Computed properties of Ca6Cu2AuBi3 (Immm)

This crystal was derived from Ca2AuBi (Fm-3m) by replacing 66.7% of the Au by Cu in an ordered pattern.

Method
Structure relaxed by r2SCAN in our DFT code. Also run on that structure: the hybrid HSE06 (VASP). Relaxed separately: PBEsol (our DFT code) and the machine-learned potential PET-OMat-S.

Computing times, on virtual CPUs of a shared AMD EPYC server
Method | k-points | One run
r2SCAN (our DFT code) | 5×5×5 | 1.7 min on 1 CPU
PBEsol (our DFT code) | 5×5×5 | 78 s on 1 CPU
HSE06 (VASP) | 3×3×3 | not given
PET-OMat-S | n/a | under 1 s on 1 CPU
One run is the wall time to compute the 12-atom cell from scratch, at fixed geometry with those k-points, plus any analysis of its bands, orbitals and charges, which differs between methods.

Spin-orbit coupling is left out of the properties listed below, though the crystal holds Bi. A review of the runs doubts the band gap from HSE06 (VASP), as the k-points may have missed a band edge, or a crossing of bands.

Structure
data_Ca6Cu2AuBi3
_symmetry_space_group_name_H-M 'Immm'
_symmetry_Int_Tables_number 71
_cell_length_a 5.325
_cell_length_b 7.542
_cell_length_c 15.994
_cell_angle_alpha 90
_cell_angle_beta 90
_cell_angle_gamma 90
loop_
_atom_site_label
_atom_site_fract_x
_atom_site_fract_y
_atom_site_fract_z
Ca1 0.5 0.2489 0
Ca2 0 0.2496 0.166
Au1 0 0 0
Cu1 0 0 0.3346
Bi1 0 0.5 0
Bi2 0.5 0 0.1691

Properties
Property | r2SCAN | HSE06 | PBEsol | PET-OMat-S
Band gap (eV) | 0.00 | 0.24 | 0.00 | n/a
Formation energy (eV/atom) | −0.653 | n/a | −0.585 | −0.578
Volume per atom (Å³) | 26.77 | n/a | 25.82 | 27.37
Bulk modulus (GPa) | n/a | n/a | 44 | 36
Shear modulus (GPa) | n/a | n/a | 26 | 20
Debye temperature from elasticity (K) | n/a | n/a | 226 | 201

It has no band gap in r2SCAN.

Stability
At 0 K, r2SCAN finds no imaginary vibration at the zone centre.